Crystal record: MgCd2SeSTe (Cm)

MgCd2SeSTe was built from MgCd2S2Te (Imm2; itself made from CdS by substitution) by replacing 50% of the S by Se in an ordered pattern.

Method
HSE06: hybrid DFT (our DFT code), gave the structure
r2SCAN: meta-GGA DFT (our DFT code), relaxed for itself
r2SCAN+SOC: meta-GGA DFT (our DFT code), at the HSE06 geometry

Computing times, on virtual CPUs of a shared AMD EPYC server
Method | k-points | One run
HSE06 (our DFT code) | 4×4×3 | 2.9 min on 1 CPU
r2SCAN (our DFT code) | 6×6×5 | 1.9 min on 1 CPU
r2SCAN+SOC (our DFT code) | 6×6×5 | 4.9 min on 2 CPUs
RS-DDH (VASP) | 4×4×3 | not given
One run is the wall time to compute the 6-atom cell from scratch, at fixed geometry with those k-points, plus any analysis of its bands, orbitals and charges, which differs between methods. One run of RS-DDH (VASP) leaves out the run for its permittivity. Semilocal runs correct the energies, forces and stresses of HSE06 (our DFT code) for a coarse k-mesh, and a single run's time leaves them out.

The formation energy's elemental references include the S8 molecule. The HSE06 k-mesh is coarse, which can put its gap about 0.05 eV off.

Structure
data_MgCd2SeSTe
_symmetry_space_group_name_H-M 'Cm'
_symmetry_Int_Tables_number 8
_cell_length_a 14.368
_cell_length_b 4.349
_cell_length_c 6.137
_cell_angle_alpha 90
_cell_angle_beta 115.21
_cell_angle_gamma 90
loop_
_atom_site_label
_atom_site_fract_x
_atom_site_fract_y
_atom_site_fract_z
Mg1 0.506 0 0.4719
Se1 0.3336 0 0.0901
S1 0.6654 0 0.4189
Cd1 0.8217 0 0.8274
Cd2 0.1725 0 0.1969
Te1 0.0007 0 0.7449

Stability
At 0 K, HSE06 finds no imaginary vibration at the zone centre.

Properties
Property | Method and value
Band gap (eV) | HSE06 gives 1.94, r2SCAN gives 1.55, r2SCAN+SOC gives 1.44
Formation energy (eV/atom) | HSE06 gives −0.894, r2SCAN gives −0.913
Volume per atom (Å³) | HSE06 gives 28.91, r2SCAN gives 28.83
Harmonic-mean electron mass (m_e) | r2SCAN gives 0.158, r2SCAN+SOC gives 0.156

In HSE06 the gap is direct. vdW-DF2 typically makes a semiconductor's gap 1.0 eV too narrow. VdW-DF2 in the program VASP disagrees on the band gap, giving 0.66 eV. LDA in the program VASP disagrees on the band gap, giving 0.82 eV.